Crystal record: Sr2YTaF12 (C222)

The starting structure is that of BaZrF6 (Cmme), with Zr replaced by equal parts of Y and Ta and Ba replaced by Sr in one ordered arrangement.

How was it computed?
We optimised the atoms and lattice with plane-wave PBEsol in ABINIT, keeping the symmetry. We then ran the hybrid PBE0@PBE (GPAW) and SCAN (GPAW) on the result. For comparison we relaxed it with the machine-learned potential PET-MAD-S 1.6.

Computing times, on virtual CPUs of a shared server
Method | k-points | One run
PBEsol (ABINIT) | 4×4×5 | not given
SCAN (GPAW) | 4×4×5 | 7.1 min on 8 CPUs
PBE0@PBE (GPAW) | 3×3×3 | 5.2 min on 4 CPUs
PET-MAD-S 1.6 | n/a | under 1 s on 1 CPU
One run is the wall time to compute the 16-atom cell from scratch, at fixed geometry with those k-points, plus any analysis of its bands, orbitals and charges, which differs between methods.

Where are the atoms?
Orthorhombic, C222 (No. 21), with a = 7.572 Å, b = 10.953 Å, c = 5.375 Å
F 8l (0.072, 0.1142, 0.259), 8l (0.274, 0.5805, 0.146), 8l (0.047, 0.3556, 0.268)
Sr 4k (1/4, 1/4, 0.542)
Y 2b (0, 1/2, 0)
Ta 2a (0, 0, 0)

Y has 8 F at 2.17 to 2.39 Å; Ta has 8 F at 1.95 to 2.08 Å.

What does the calculation predict?
Property | Method and value
Band gap (eV) | PBEsol gives 4.60, PBE0@PBE gives 7.94, SCAN gives 5.10
Formation energy (eV/atom) | PBEsol gives −3.750, PET-MAD-S 1.6 gives −4.066
Volume per atom (Å³) | PBEsol gives 13.93, PET-MAD-S 1.6 gives 14.06

In PBEsol the gap is direct; the valence edge is mainly F p; the conduction edge is mainly Ta d.

What is known of its stability?
At 0 K, PET-MAD-S 1.6 finds a vibration that is very soft or unstable.